Pb3CdS4 (Pmn21)

This crystal was built from Pb3SnS4 (Pmn21) by replacing Sn by Cd.

Structure relaxed by HSE06 in the program VASP. Relaxed separately: r2SCAN (VASP) and the machine-learned potential PET-MAD-S 1.6.

Computing times, on virtual CPUs of a shared Intel Xeon server
Method | k-points | One run
HSE06 (VASP) | 1×2×2 | 7.2 min on 6 CPUs
r2SCAN (VASP) | 2×5×5 | 3.9 min on 16 CPUs
HLE17 (VASP) | 2×5×5 | 5.2 min on 4 CPUs
PET-MAD-S 1.6 | n/a | under 1 s on 1 CPU
One run is the wall time to compute the 16-atom cell from scratch, at fixed geometry with those k-points, plus any analysis of its bands, orbitals and charges, which differs between methods. Semilocal runs correct the energies, forces and stresses of HSE06 (VASP) for a coarse k-mesh, and a single run's time leaves them out.

Spin-orbit coupling is left out of the properties listed below, though the crystal holds Pb. The formation energy's elemental references include the S8 molecule. The HSE06 k-mesh is coarse, which can put its gap about 0.1 eV off.

The crystal is orthorhombic (Pmn21). Its primitive cell in extended XYZ format, in Å:
16
Lattice="11.5631 0 0 0 5.9371 0 0 0 5.9572" pbc="T T T"
S 0 1.386 2.809
S 5.782 4.551 5.788
S 0 4.4 5.802
S 5.782 1.537 2.823
S 2.672 4.413 2.897
S 3.11 1.524 5.876
S 8.891 4.413 2.897
S 8.453 1.524 5.876
Cd 0 4.692 3.179
Cd 5.782 1.245 0.2
Pb 0 1.515 0.023
Pb 5.782 4.422 3.002
Pb 2.894 1.508 2.955
Pb 2.888 4.429 5.934
Pb 8.669 1.508 2.955
Pb 8.675 4.429 5.934

Band gap (eV): HSE06 gives 1.07, r2SCAN gives 0.60
Formation energy (eV/atom): HSE06 gives −0.532, r2SCAN gives −0.652, PET-MAD-S 1.6 gives −0.683
Volume per atom (Å³): HSE06 gives 25.56, r2SCAN gives 25.39, PET-MAD-S 1.6 gives 25.47
Bulk modulus (GPa): PET-MAD-S 1.6 gives 45
Harmonic-mean electron mass (m_e): r2SCAN gives 0.356
Harmonic-mean hole mass (m_e): r2SCAN gives 0.16

In HSE06 the valence edge is mainly S p and Pb s. PBEsol in the program VASP disagrees on the band gap, giving 0.14 eV.

At 0 K, PET-MAD-S 1.6 finds a vibration that is very soft or unstable.